Ba2CaAg2S4 (C2/m)

The starting structure is a calculated one from the Alexandria database (agm004563770).

Method
Our DFT code relaxed the cell in HSE06, with our DFT code's soft PAW datasets, plane waves to 420 eV, Gaussian smearing of 0.02 eV. That geometry also served for r2SCAN+SOC (our DFT code). A copy was also relaxed with r2SCAN (our DFT code) and the machine-learned potential MACE-MPA-0.

Computing times, on virtual CPUs of a shared AMD EPYC server
Method | k-points | One run
HSE06 (our DFT code) | 7×4×7 | 63 s on 6 CPUs
HSE06 (VASP) | 4×2×4 | not given
r2SCAN (our DFT code) | 7×4×7 | 1.8 min on 1 CPU
r2SCAN+SOC (our DFT code) | 7×4×7 | 2.5 min on 2 CPUs
HSE12 (VASP) | 4×2×4 | not given
MACE-MPA-0 | n/a | under 1 s on 1 CPU
One run is the wall time to compute the 9-atom cell from scratch, at fixed geometry with those k-points, plus any analysis of its bands, orbitals and charges, which differs between methods. Semilocal runs correct the energies, forces and stresses of HSE06 (VASP) and HSE12 (VASP) for a coarse k-mesh, and a single run's time leaves them out.

The formation energy's elemental references include the S8 molecule.

Structure
The crystal is monoclinic (C2/m). Its primitive cell in extended XYZ format, in Å:
9
Lattice="0 4.1069 0 -2.6512 0 7.0391 7.684 -2.0534 0.0004" pbc="T T T"
S 2.597 0 1.578
S 2.436 2.053 5.462
S 6.752 0 1.779
S -1.719 2.053 5.261
Ca 0 0 0
Ag 4.936 0 0.003
Ag 0.097 2.053 7.036
Ba 0.513 0 3.986
Ba 4.52 2.053 3.054

Stability
At 0 K, PBEsol in our DFT code finds no imaginary vibration at the zone centre.

Properties
Property | Method and value
Band gap (eV) | HSE06 gives 2.46, r2SCAN gives 1.87, r2SCAN+SOC gives 1.90
Formation energy (eV/atom) | HSE06 gives −1.568, r2SCAN gives −1.660, MACE-MPA-0 gives −1.396
Volume per atom (Å³) | HSE06 gives 24.68, r2SCAN gives 24.67, MACE-MPA-0 gives 25.25
Bulk modulus (GPa) | MACE-MPA-0 gives 45
Harmonic-mean electron mass (m_e) | r2SCAN gives 0.345
Harmonic-mean hole mass (m_e) | r2SCAN gives 0.66
Shear modulus (GPa) | MACE-MPA-0 gives 20
Debye temperature from elasticity (K) | MACE-MPA-0 gives 233

In HSE06 the gap is direct; the valence edge is mainly S p and Ag d; the conduction edge is mainly Ag s and S s.